Computed properties of CdGaSbS (R3m)

The starting structure is a calculated one, made by putting other elements into a structure from the Materials Project or the Crystallography Open Database and relaxing it with the learned potential PET-OMat.

How was it computed?
r2SCAN: meta-GGA DFT (VASP), gave the structure
HSE06: hybrid DFT (VASP), at the r2SCAN geometry
PBEsol: plane-wave DFT (VASP), relaxed for itself

Computing times, on virtual CPUs of a shared Intel Xeon server
Method | k-points | One run
r2SCAN (VASP) | 9×9×9 | not given
r2SCAN (GPAW) | 9×9×9 | 7.9 min on 2 CPUs
PBEsol (VASP) | 9×9×9 | not given
OFR2 (VASP) | 9×9×9 | not given
HSE06 (VASP) | 5×5×5 | not given
r2SCANh (VASP) | 5×5×5 | not given
One run is the wall time to compute the 4-atom cell from scratch, at fixed geometry with those k-points, plus any analysis of its bands, orbitals and charges, which differs between methods.

Spin-orbit coupling is left out of the properties listed below, though the crystal holds Sb. The formation energy's elemental references include the S8 molecule.

Where are the atoms?
The crystal is trigonal (R3m). Its primitive cell in fractional coordinates:
a, b, c = 4.261, 4.261, 7.342 Å; α, β, γ = 106.87°, 90°, 60°
S 0.6235 0.753 0.1296
Ga 0.5109 0.9781 0.4672
Cd 0.0002 0.9996 0.9994
Sb 0.1346 0.7309 0.5963

What does the calculation predict?
Property | Method and value
Band gap (eV) | r2SCAN gives 0.52, HSE06 gives 0.89, PBEsol gives 0.06
Formation energy (eV/atom) | r2SCAN gives −0.504, PBEsol gives −0.362
Volume per atom (Å³) | r2SCAN gives 27.19, PBEsol gives 26.68
Harmonic-mean electron mass (m_e) | r2SCAN gives 0.092
Harmonic-mean hole mass (m_e) | r2SCAN gives 0.12

In r2SCAN the gap is direct; the valence edge is mainly Sb p and Ga p; the conduction edge is mainly Cd s and S s.

What is known of its stability?
At 0 K, the machine-learned potential SevenNet-l3i5+D3(BJ) finds no imaginary vibration in a supercell of 16 atoms.